Computed properties of NaBiSn2O6 (Cmm2)

The starting structure is that of NaBiTi2O6 (Cmm2), with Ti replaced by Sn.

GPAW relaxed the cell in PBEsol, with GPAW's PBE PAW data sets, plane waves to 800 eV, Gaussian smearing of 0.02 eV. That geometry also served for the hybrid PBE0 (VASP) and mBJ (VASP). A copy was also relaxed with BLYP (VASP).

Computing times, on virtual CPUs of a shared Intel Xeon server
Method | k-points | One run
PBEsol (GPAW) | 4×4×6 | 2.5 min on 2 CPUs
BLYP (VASP) | 4×4×6 | not given
mBJ (VASP) | 4×4×6 | not given
PBE0 (VASP) | 3×3×4 | not given
One run is the wall time to compute the 10-atom cell from scratch, at fixed geometry with those k-points, plus any analysis of its bands, orbitals and charges, which differs between methods.

A machine-learned potential finds that this structure, once disturbed, distorts and gains at least 72 meV per atom. Spin-orbit coupling is left out of the properties listed below, though the crystal holds Bi.

Orthorhombic, Cmm2 (No. 35), with a = 8.081 Å, b = 8.118 Å, c = 4.080 Å
O 4c (1/4, 1/4, 0.523), 4e (0, 0.285, 0.051), 4d (0.246, 0, 0.085)
Na 2a (0, 0, 0.445)
Sn 4c (1/4, 1/4, 0.010)
Bi 2b (0, 1/2, 0.397)

Na has 8 O at 2.47 to 2.88 Å; Sn has 6 O at 1.98 to 2.10 Å; Bi has 4 O at 2.24 to 2.41 Å.

Property | PBEsol | PBE0 | mBJ | BLYP
Band gap (eV) | 1.36 | 3.72 | 3.13 | 0.62
Formation energy (eV/atom) | −1.546 | n/a | n/a | n/a
Volume per atom (Å³) | 13.38 | n/a | n/a | 14.45
Harmonic-mean electron mass (m_e) | 0.315 | n/a | 0.366 | 0.288

In PBEsol the gap is indirect; the valence edge is mainly O p; the conduction edge is mainly Sn s.

The machine-learned potential MACE-MPA-0 relaxes the crystal into a higher symmetry, or very nearly so.